Relaxed structures from a DFT study of InGaZnO4 (R3m) with Si on 11.1% of the Ga sites (1.4×10²¹ cm⁻³); crystal with Ga and Zn in separate layers, periodic array of neutral dopants, at the undoped r2SCAN lattice

They can include metastable forms, forms that only their symmetry keeps from distorting, and reference structures, such as a clean host or a free molecule. Many lattices were held, and may come from another functional.

A doped cell (8 Ga, 9 In, 36 O, 1 Si and 9 Zn atoms), relaxed in r2SCAN on the undoped crystal's lattice:
63
Lattice="-4.966 8.6013 0 9.932 0 0 4.966 -0.9557 -8.5883" pbc="T T T"
O 4.967 0.922 -8.009
O 11.586 0.922 -8.01
O 8.277 0.954 -8.044
O 3.311 3.823 -8.042
O 6.65 3.841 -8.017
O 9.903 3.841 -8.017
O 1.628 6.707 -8.014
O 4.993 6.707 -8.014
O 8.276 6.689 -7.874
Ga 4.95 0.948 -6.058
Ga 11.604 0.948 -6.058
Ga 8.277 0.958 -6.071
O 3.311 1.916 -6.08
O 6.616 1.916 -6.091
O 9.938 1.916 -6.091
Ga 3.311 3.821 -6.063
Ga 6.621 3.841 -6.061
Ga 9.932 3.841 -6.061
O 1.659 4.774 -6.085
O 4.962 4.774 -6.085
O 8.277 4.975 -6.06
Ga 1.639 6.678 -6.065
Ga 4.983 6.678 -6.065
O -0.172 7.547 -6.058
O 6.794 7.546 -6.058
O 3.311 7.639 -6.082
Si 8.277 6.689 -6.036
O -1.656 6.688 -4.231
O 1.65 0.933 -4.122
O 4.971 0.933 -4.122
O 8.277 0.963 -4.117
O -0.024 3.832 -4.126
O 3.311 3.823 -4.104
O 6.645 3.832 -4.126
O 1.631 6.702 -4.133
O 4.99 6.702 -4.133
In 3.311 7.651 -3.077
In 3.311 1.91 -3.029
In 6.626 1.91 -3.037
In 9.927 1.91 -3.037
In 1.652 4.779 -3.042
In 4.969 4.779 -3.042
In 8.277 4.779 -3.027
In -0.001 7.644 -3.035
In 6.622 7.644 -3.035
O 3.311 -0.022 -1.984
O 6.635 -0.011 -1.977
O 9.918 -0.011 -1.977
O 1.645 2.868 -1.979
O 4.976 2.867 -1.979
O 8.277 2.864 -1.969
O -0.01 5.744 -1.985
O 6.631 5.744 -1.984
O 3.311 5.758 -1.99
Zn 1.653 2.868 -0.001
Zn 4.968 2.868 -0.001
Zn 8.277 2.859 -0.002
Zn 0.004 5.737 -0.005
Zn 6.618 5.737 -0.005
Zn 3.311 5.763 -0.032
Zn -1.655 8.6 -0.001
Zn 1.68 8.59 -0.026
Zn 4.941 8.59 -0.025
